MoCu2B4 (Immm)

This crystal was modelled from MoMn2B4 (Immm) by replacing Mn by Cu.

How was it computed?
r2SCAN: meta-GGA DFT (VASP), gave the structure
PBEsol: plane-wave DFT (GPAW), relaxed for itself
PET-OMat-S: machine-learned potential, relaxed for itself

Computing times, on virtual CPUs of a shared AMD EPYC server
Method | k-points | One run
r2SCAN (VASP) | 13×13×13 | not given
r2SCAN (GPAW) | 13×13×13 | 20 min on 8 CPUs
PBEsol (GPAW) | 13×13×13 | 6.7 min on 8 CPUs
RPA@PBEsol (VASP) | n/a | not given
PET-OMat-S | n/a | under 1 s on 1 CPU
One run is the wall time to compute the 7-atom cell from scratch, at fixed geometry with those k-points, plus any analysis of its bands, orbitals and charges, which differs between methods. The RPA's time for a cell covers about twenty starts of its program, on the primitive cell and several k-meshes, which count as one run.

The density of states is a broadened average over interpolated bands, and can be 20% or more from the value at the Fermi level itself.

Where are the atoms?
The crystal is orthorhombic (Immm). Its primitive cell in JSON:
{"lattice_angstrom": [[-3.0407, 0.0, 0.0], [0.0, 3.2013, 0.0], [1.5203, -1.6006, -6.3967]], "species": ["B", "B", "B", "B", "Cu", "Cu", "Mo"], "fractional": [[0.5718, 0.5718, 0.1436], [0.4282, 0.4282, 0.8564], [0.1379, 0.6379, 0.2757], [0.8621, 0.3621, 0.7243], [0.3064, 0.8064, 0.6128], [0.6936, 0.1936, 0.3872], [0.0, 0.0, 0.0]]}

What does the calculation predict?
Formation energy (eV/atom): r2SCAN gives 0.051, PBEsol gives 0.009, PET-OMat-S gives 0.028
Volume per atom (Å³): r2SCAN gives 8.90, PBEsol gives 8.79, PET-OMat-S gives 8.96
Bulk modulus (GPa): PET-OMat-S gives 210
Density of states at E_F (states/eV per atom): r2SCAN gives 0.54, PBEsol gives 0.57

It has no band gap in r2SCAN, and the states at the Fermi level are mainly Mo d and Cu d.

What is known of its stability?
At 0 K, PET-OMat-S finds no imaginary vibration in a supercell of 28 atoms. In r2SCAN it is unstable against its elements. The RPA's numerical error is about 5 meV per atom in a crystal with a clear gap and 15 in one without (40 in a magnetic metal), or at times three times that, so it doesn't resolve smaller differences. In RPA@PBEsol (VASP), at the r2SCAN geometry and so with some strain energy, this crystal's formation energy from the elements is 0.060 eV/atom.